Relaxed structures: LuBi

Films of LuBi with (001) faces were cut to different thicknesses. Each has the bulk's composition, and bare surfaces. The in-plane lattice was held at the bulk's, and all atoms relaxed.

The (001) surface of LuBi (Fm-3m), 12.4 Å film, relaxed in PBE (Quantum ESPRESSO):
8
Lattice="4.3967 0 0 0 4.3967 0 0 0 22.3268" pbc="T T F"
Bi 2.198 2.198 6.293
Lu 0 0 6.714
Lu 2.198 2.198 9.47
Bi 0 0 9.729
Bi 2.198 2.198 12.598
Lu 0 0 12.856
Lu 2.198 2.198 15.612
Bi 0 0 16.034

The (001) surface of LuBi (Fm-3m), 15.5 Å film, relaxed in PBE (Quantum ESPRESSO):
10
Lattice="4.3967 0 0 0 4.3967 0 0 0 25.4357" pbc="T T F"
Bi 2.198 2.198 6.323
Lu 0 0 6.659
Lu 2.198 2.198 9.547
Bi 0 0 9.654
Lu 0 0 12.718
Bi 2.198 2.198 12.718
Bi 0 0 15.781
Lu 2.198 2.198 15.888
Lu 0 0 18.776
Bi 2.198 2.198 19.113
